Relaxed structures: Mg4La2IrRh

In Mg4La2IrRh, one Mg atom in 12 (next to 2 Ir, 5 La, 4 Mg and 1 Rh) was replaced by Li or Ca. All runs used one cell of 24 atoms, in which the atoms and the lattice relaxed.

Mg4La2IrRh (Amm2), relaxed in r2SCAN:
{"group": "Amm2", "cell": {"a": 8.301, "b": 4.305, "c": 10.276}, "sites": [["Ir", "2b", 0.5, 0, 0.1609], ["La", "2a", 0, 0, 0.9935], ["La", "2b", 0.5, 0, 0.8781], ["Mg", "4c", 0.195, 0, 0.2795], ["Mg", "4c", 0.3061, 0, 0.5979], ["Rh", "2a", 0, 0, 0.7294]]}

Mg4La2IrRh (Amm2), relaxed in PBEsol:
{"group": "Amm2", "cell": {"a": 8.453, "b": 4.143, "c": 10.201}, "sites": [["Ir", "2b", 0.5, 0, 0.1688], ["La", "2a", 0, 0, 0.0015], ["La", "2b", 0.5, 0, 0.8754], ["Mg", "4c", 0.1951, 0, 0.2838], ["Mg", "4c", 0.3052, 0, 0.5952], ["Rh", "2a", 0, 0, 0.713]]}

Mg4La2IrRh (Amm2), relaxed in HISS:
{"group": "Amm2", "cell": {"a": 8.433, "b": 4.218, "c": 10.344}, "sites": [["Ir", "2b", 0.5, 0, 0.1673], ["La", "2a", 0, 0, 0.9976], ["La", "2b", 0.5, 0, 0.8736], ["Mg", "4c", 0.1943, 0, 0.2794], ["Mg", "4c", 0.3068, 0, 0.598], ["Rh", "2a", 0, 0, 0.7233]]}

Mg4La2IrRh (Amm2), relaxed in HSE06:
{"group": "Amm2", "cell": {"a": 8.476, "b": 4.191, "c": 10.33}, "sites": [["Ir", "2b", 0.5, 0, 0.1688], ["La", "2a", 0, 0, 0.0002], ["La", "2b", 0.5, 0, 0.8738], ["Mg", "4c", 0.1941, 0, 0.2809], ["Mg", "4c", 0.3066, 0, 0.5974], ["Rh", "2a", 0, 0, 0.7174]]}

Li substituting for Mg (next to 2 Ir, 5 La, 4 Mg and 1 Rh) in Mg4La2IrRh (Amm2), 1 in 12, relaxed in r2SCAN:
24
Lattice="-0.0125 6.3623 5.1212 0.0125 6.3623 -5.1212 -8.4216 0 0.0211" pbc="T T T"
La -0.002 6.362 -5.055
La -4.211 6.362 -3.813
Mg -1.636 4.235 -2.871
Mg -1.636 8.489 -2.871
Mg -6.761 4.284 -2.807
Mg -6.761 8.441 -2.807
Rh -0.032 6.362 -2.262
Ir -4.181 4.213 -1.703
Ir -4.181 8.511 -1.703
Mg -5.839 2.107 -0.99
Mg -2.577 2.106 -0.996
Li -5.784 6.362 -1.018
Mg -2.59 6.362 -0.99
Mg -5.839 10.618 -0.99
Mg -2.577 10.619 -0.996
La -8.419 4.236 0.054
La -8.419 8.489 0.054
La -4.235 4.225 1.254
La -4.235 8.499 1.254
Mg -1.644 6.362 2.25
Mg -6.813 6.362 2.299
Rh -8.423 4.23 2.851
Rh -8.423 8.495 2.851
Ir -4.225 6.362 3.399

Li substituting for Mg (next to 2 Ir, 5 La, 4 Mg and 1 Rh) in Mg4La2IrRh (Amm2), 1 in 12, relaxed in PBEsol:
24
Lattice="-0.0122 6.1684 5.0797 0.0122 6.1684 -5.0797 -8.5177 0 0.0202" pbc="T T T"
La 0.004 6.168 -5.075
La -4.253 6.168 -3.779
Mg -1.661 4.103 -2.888
Mg -1.661 8.234 -2.888
Mg -6.832 4.162 -2.821
Mg -6.832 8.175 -2.821
Rh -0.038 6.168 -2.136
Ir -4.237 4.089 -1.739
Ir -4.237 8.248 -1.739
Mg -5.917 2.046 -0.954
Mg -2.595 2.048 -0.962
Li -5.872 6.168 -0.989
Mg -2.608 6.168 -0.96
Mg -5.917 10.291 -0.954
Mg -2.595 10.289 -0.962
La -8.51 4.118 0.002
La -8.51 8.219 0.002
La -4.286 4.106 1.255
La -4.286 8.231 1.255
Mg -6.878 6.168 2.232
Mg -1.668 6.168 2.197
Rh -8.516 4.099 2.951
Rh -8.516 8.238 2.951
Ir -4.271 6.168 3.338

Li substituting for Mg (next to 2 Ir, 5 La, 4 Mg and 1 Rh) in Mg4La2IrRh (Amm2), 1 in 12, relaxed in HISS:
24
Lattice="-0.0142 6.2532 5.1625 0.0142 6.2532 -5.1625 -8.5347 0 0.0238" pbc="T T T"
La 0.001 6.253 -5.152
La -4.264 6.253 -3.817
Mg -1.651 4.164 -2.892
Mg -1.651 8.342 -2.892
Mg -6.855 4.219 -2.822
Mg -6.855 8.287 -2.822
Rh -0.04 6.253 -2.182
Ir -4.237 4.135 -1.764
Ir -4.237 8.372 -1.764
Mg -5.912 2.071 -1.006
Mg -2.618 2.068 -1.012
Li -5.856 6.253 -1.023
Mg -2.634 6.253 -1.008
Mg -5.912 10.436 -1.006
Mg -2.618 10.438 -1.012
La -0.003 4.164 -0.009
La -0.003 8.342 -0.009
La -4.286 4.148 1.292
La -4.286 8.358 1.292
Mg -6.901 6.253 2.316
Mg -1.665 6.253 2.269
Rh -8.534 4.162 2.946
Rh -8.534 8.344 2.946
Ir -4.284 6.253 3.386

Li substituting for Mg (next to 2 Ir, 5 La, 4 Mg and 1 Rh) in Mg4La2IrRh (Amm2), 1 in 12, relaxed in HSE06:
24
Lattice="-0.0141 6.2357 5.1531 0.0141 6.2357 -5.1531 -8.5499 0 0.0236" pbc="T T T"
La 0.002 6.236 -5.148
La -4.271 6.236 -3.814
Mg -1.656 4.15 -2.899
Mg -1.656 8.321 -2.899
Mg -6.866 4.208 -2.828
Mg -6.866 8.263 -2.828
Rh -0.04 6.236 -2.17
Ir -4.247 4.128 -1.765
Ir -4.247 8.344 -1.765
Mg -5.924 2.066 -0.995
Mg -2.62 2.065 -1.002
Li -5.873 6.236 -1.022
Mg -2.635 6.236 -1
Mg -5.924 10.405 -0.995
Mg -2.62 10.407 -1.002
La 0.001 4.154 -0.02
La 0.001 8.317 -0.02
La -4.296 4.142 1.286
La -4.296 8.33 1.286
Mg -6.915 6.236 2.3
Mg -1.665 6.236 2.257
Rh -8.549 4.146 2.974
Rh -8.549 8.325 2.974
Ir -4.291 6.236 3.378

Ca substituting for Mg (next to 2 Ir, 5 La, 4 Mg and 1 Rh) in Mg4La2IrRh (Amm2), 1 in 12, relaxed in r2SCAN:
24
Lattice="-0.0006 6.2697 5.2324 0.0006 6.2697 -5.2324 -8.6041 0 0.001" pbc="T T T"
La -0.008 6.27 -5.219
La -4.288 6.27 -3.992
Mg -6.953 4.11 -2.994
Mg -1.658 4.185 -2.958
Mg -6.953 8.429 -2.994
Mg -1.658 8.355 -2.958
Rh -0.004 6.27 -2.264
Ir -4.259 4.103 -1.856
Ir -4.259 8.437 -1.856
Mg -2.628 6.27 -1.066
Mg -5.975 2.121 -1.011
Mg -2.628 2.059 -1.002
Ca -5.926 6.27 -0.958
Mg -5.975 10.418 -1.011
Mg -2.628 10.48 -1.002
La -0.1 4.143 -0.04
La -0.1 8.396 -0.04
La -4.229 4.143 1.365
La -4.229 8.396 1.365
Mg -1.65 6.27 2.307
Mg -6.963 6.27 2.361
Rh -0.027 4.172 3.062
Rh -0.027 8.367 3.062
Ir -4.31 6.27 3.484

Ca substituting for Mg (next to 2 Ir, 5 La, 4 Mg and 1 Rh) in Mg4La2IrRh (Amm2), 1 in 12, relaxed in PBEsol:
24
Lattice="-0.0037 6.1882 5.1597 0.0037 6.1882 -5.1597 -8.5794 0 0.0061" pbc="T T T"
La -4.268 6.188 -3.925
Mg -6.924 4.066 -2.967
Mg -6.924 8.311 -2.967
Mg -1.656 4.134 -2.939
Mg -1.656 8.242 -2.939
Rh -0.004 6.188 -2.184
Ir -4.251 4.059 -1.829
Ir -4.251 8.317 -1.829
Mg -2.61 2.032 -0.967
Mg -5.968 2.091 -0.973
Mg -2.614 6.188 -1.017
Mg -5.968 10.285 -0.973
Mg -2.61 10.344 -0.967
Ca -5.917 6.188 -0.923
La -0.095 4.094 -0.039
La -0.095 8.282 -0.039
La -4.216 4.093 1.337
La -4.216 8.284 1.337
Mg -1.66 6.188 2.244
Mg -6.937 6.188 2.306
Rh -0.029 4.122 3.033
Rh -0.029 8.255 3.033
Ir -4.303 6.188 3.411
La -0.012 6.188 5.154

Ca substituting for Mg (next to 2 Ir, 5 La, 4 Mg and 1 Rh) in Mg4La2IrRh (Amm2), 1 in 12, relaxed in HISS:
24
Lattice="0 6.2572 5.2535 0 6.2572 -5.2535 -8.6273 0 0.0001" pbc="T T T"
La -0.018 6.257 -5.252
La -4.294 6.257 -3.996
Mg -6.971 4.102 -2.991
Mg -1.663 4.183 -2.958
Mg -1.663 8.331 -2.958
Mg -6.971 8.412 -2.991
Rh -0.004 6.257 -2.268
Ir -4.269 4.088 -1.866
Ir -4.269 8.426 -1.866
Mg -2.643 6.257 -1.082
Mg -2.639 2.048 -1.015
Mg -5.984 2.112 -1.032
Ca -5.945 6.257 -0.965
Mg -5.984 10.402 -1.032
Mg -2.639 10.466 -1.015
La -0.119 4.128 -0.049
La -0.119 8.386 -0.049
La -4.222 4.132 1.382
La -4.222 8.383 1.382
Mg -1.65 6.257 2.324
Mg -6.981 6.257 2.376
Rh -0.027 4.161 3.076
Rh -0.027 8.353 3.076
Ir -4.32 6.257 3.483

Ca substituting for Mg (next to 2 Ir, 5 La, 4 Mg and 1 Rh) in Mg4La2IrRh (Amm2), 1 in 12, relaxed in HSE06:
24
Lattice="-0.0001 6.2426 5.2445 0.0001 6.2426 -5.2445 -8.635 0 0.0003" pbc="T T T"
La -4.296 6.243 -3.99
Mg -6.978 4.095 -2.995
Mg -1.663 4.172 -2.965
Mg -1.663 8.313 -2.965
Mg -6.978 8.39 -2.995
Rh -0.009 6.243 -2.241
Ir -4.274 4.083 -1.87
Ir -4.274 8.402 -1.87
Mg -2.645 6.243 -1.072
Mg -2.639 2.046 -1.006
Mg -5.992 2.11 -1.021
Ca -5.951 6.243 -0.958
Mg -5.992 10.376 -1.021
Mg -2.639 10.44 -1.006
La -0.116 4.121 -0.056
La -0.116 8.364 -0.056
La -4.228 4.126 1.378
La -4.228 8.359 1.378
Mg -1.652 6.243 2.312
Mg -6.986 6.243 2.364
Rh -0.026 4.153 3.087
Rh -0.026 8.332 3.087
Ir -4.326 6.243 3.471
La -0.016 6.243 5.239
